Crystal record: MnFe2Pt (Pmm2)

The starting structure is that of Fe3Pt (Pm-3m), with 1/3 of the Fe replaced by Mn in one ordered arrangement.

How was it computed?
We optimised the atoms and lattice with plane-wave PBE, keeping the symmetry. We then ran r2SCAN on the result.

Computing times, on virtual CPUs of a shared Intel Xeon (Granite Rapids) server
Method | k-points | One run
PBE | 12×9×5 | 1.8 min on 8 CPUs
r2SCAN | 12×9×5 | 3.6 min on 4 CPUs
One run is the wall time to compute the 8-atom cell from scratch, at fixed geometry with those k-points, plus any analysis of its bands, orbitals and charges, which differs between methods.

The density of states is a broadened average over interpolated bands, and can be 20% or more from the value at the Fermi level itself. The formation energy's elemental references include antiferromagnetic fcc Mn. Bulk MnFe2Pt was computed with parallel spins. At its relaxed geometry under PBE, the lower of two antiparallel starts ends within 15 meV per magnetic atom, so the true order is left open.

Where are the atoms?
The crystal is orthorhombic, Pmm2 (No. 25), with a = 3.100 Å, b = 4.158 Å, c = 8.336 Å. Its sites are Mn 1d (1/2, 1/2, 0.002), 1c (1/2, 0, 0.251); Fe 1b (0, 1/2, 0.260), 1b (0, 1/2, 0.742), 1d (1/2, 1/2, 0.498), 1c (1/2, 0, 0.748); Pt 1a (0, 0, 0.998), 1a (0, 0, 0.501).

What does the calculation predict?
Method | Formation energy (eV/atom) | Spin moment per atom (μB) | Volume per atom (Å³) | Density of states at E_F (states/eV per atom)
PBE | −0.045 | 2.29 | 13.43 | 0.81
r2SCAN | n/a | 2.50 | n/a | 0.63

It has no band gap in PBE, and the states at the Fermi level are mainly Fe d and Mn d. The machine-learned potential SevenNet-0 has no result, as it relaxes the parent to another structure.